Relaxed structures: NaGa4

The outermost plane of Ga on both faces of a (100) film of NaGa4 was replaced by Al, Si or In. The film has 20 atoms in its cell. They relaxed, at the in-plane lattice that an earlier step gave it.

A (100) film of NaGa4, about 8 Å thick, relaxed in PBEsol (GPAW):
20
Lattice="11.2204 0 0 0 4.2117 0 0 0 19.3176" pbc="T T F"
Ga 1.246 2.106 6.329
Ga 9.974 2.106 6.329
Ga 2.685 0 6.533
Ga 8.535 0 6.533
Na 5.61 2.106 6.483
Ga 4.352 0 8.486
Ga 6.869 0 8.486
Ga 2.687 2.106 8.587
Ga 8.534 2.106 8.587
Na 0 0 8.661
Ga 2.923 0 10.731
Ga 8.297 0 10.731
Na 5.61 2.106 10.657
Ga 1.259 2.106 10.832
Ga 9.962 2.106 10.832
Na 0 0 12.835
Ga 2.925 2.106 12.784
Ga 8.295 2.106 12.784
Ga 4.364 0 12.989
Ga 6.856 0 12.989

A (100) film of NaGa4, about 8 Å thick, with Al for the outermost Ga, relaxed in PBEsol (GPAW):
20
Lattice="11.2204 0 0 0 4.2117 0 0 0 19.6621" pbc="T T F"
Al 1.295 2.106 6.446
Al 9.926 2.106 6.446
Ga 2.769 0 6.735
Ga 8.452 0 6.735
Na 5.61 2.106 6.669
Ga 4.362 0 8.713
Ga 6.858 0 8.713
Ga 2.7 2.106 8.731
Ga 8.521 2.106 8.731
Na 0 0 8.81
Ga 2.91 0 10.931
Ga 8.31 0 10.931
Ga 1.248 2.106 10.949
Na 5.61 2.106 10.852
Ga 9.972 2.106 10.949
Ga 2.841 2.106 12.927
Ga 8.379 2.106 12.927
Na 0 0 12.993
Al 4.315 0 13.216
Al 6.905 0 13.216

A (100) film of NaGa4, about 8 Å thick, with Si for the outermost Ga, relaxed in PBEsol (GPAW):
20
Lattice="11.2204 0 0 0 4.2117 0 0 0 19.6621" pbc="T T F"
Na 5.61 2.106 6.606
Ga 2.463 0 6.656
Ga 8.758 0 6.656
Si 1.19 2.106 6.85
Si 10.031 2.106 6.85
Ga 4.325 0 8.486
Ga 6.896 0 8.486
Ga 2.755 2.106 8.899
Ga 8.466 2.106 8.899
Na 0 0 9.028
Na 5.61 2.106 10.634
Ga 2.855 0 10.764
Ga 8.365 0 10.764
Ga 1.285 2.106 11.176
Ga 9.935 2.106 11.176
Si 4.42 0 12.812
Si 6.8 0 12.812
Ga 3.147 2.106 13.006
Ga 8.073 2.106 13.006
Na 0 0 13.056

A (100) film of NaGa4, about 8 Å thick, with In for the outermost Ga, relaxed in PBEsol (GPAW):
20
Lattice="11.2204 0 0 0 4.2117 0 0 0 19.6621" pbc="T T F"
In 1.399 2.106 6.107
In 9.821 2.106 6.107
Ga 2.991 0 6.701
Ga 8.229 0 6.701
Na 5.61 2.106 6.698
Na 0 0 8.668
Ga 2.736 2.106 8.701
Ga 8.484 2.106 8.701
Ga 4.376 0 8.825
Ga 6.845 0 8.825
Ga 1.235 2.106 10.837
Ga 9.986 2.106 10.837
Ga 2.874 0 10.961
Ga 8.347 0 10.961
Na 5.61 2.106 10.994
Na 0 0 12.964
Ga 2.619 2.106 12.961
Ga 8.601 2.106 12.961
In 4.211 0 13.555
In 7.009 0 13.555
